Monoclinic MgCd2Sc6Al3 from first principles

This crystal was derived from MgSc2In (P4/mmm) by replacing 66.7% of the Mg by Cd in an ordered pattern, then replacing In by Al.

How was it computed?
The geometry is from r2SCAN (500 eV cutoff) under symmetry constraints. Values from the hybrid HSE06 and PBEsol follow a separate relaxation.

Computing times, on virtual CPUs of a shared AMD EPYC server
Method | k-points | One run
r2SCAN | 5×5×4 | 62 s on 1 CPU
PBEsol | 5×5×4 | 52 s on 1 CPU
r2SCAN+SOC | 5×5×4 | 1.9 min on 2 CPUs
HSE06 | 5×5×4 | 1.7 min on 4 CPUs
One run is the wall time to compute the 12-atom cell from scratch, at fixed geometry with those k-points, plus any analysis of its bands, orbitals and charges, which differs between methods.

HSE06 tends to make a metal's bands too wide and its moments too large, so a GGA is often nearer to measurement. The density of states is a broadened average over interpolated bands, and can be 20% or more from the value at the Fermi level itself.

Where are the atoms?
The crystal is monoclinic (C2/m). Its primitive cell in POSCAR format:
MgCd2Sc6Al3
1.0
4.9033 -0.0059 3.4416
-0.0059 4.9033 3.4416
-4.8988 -4.8988 3.4423
Cd Mg Sc Al
2 1 6 3
Direct
0.0078 0.0078 0.0089
0.6588 0.6588 0.6578
0.3333 0.3333 0.3333
0.995 0.5035 0.9974
0.3333 0.8333 0.3333
0.6717 0.1631 0.6693
0.5035 0.995 0.9974
0.8333 0.3333 0.3333
0.1631 0.6717 0.6693
0.1705 0.1705 0.6641
0.4961 0.4961 0.0026
0.8333 0.8333 0.3333

What does the calculation predict?
Property | Method and value
Formation energy (eV/atom) | r2SCAN gives −0.379, HSE06 gives −0.378, PBEsol gives −0.356
Volume per atom (Å³) | r2SCAN gives 20.69, HSE06 gives 20.74, PBEsol gives 20.15
Bulk modulus (GPa) | r2SCAN gives 74, PBEsol gives 75
Density of states within 0.4 eV of E_F (states/eV per atom) | r2SCAN gives 0.65, HSE06 gives 0.51, PBEsol gives 0.71

It has no band gap in r2SCAN, and the states at the Fermi level are mainly Sc d. It has none in HSE06 either.

What is known of its stability?
At 0 K, PBEsol finds no imaginary vibration at the zone centre.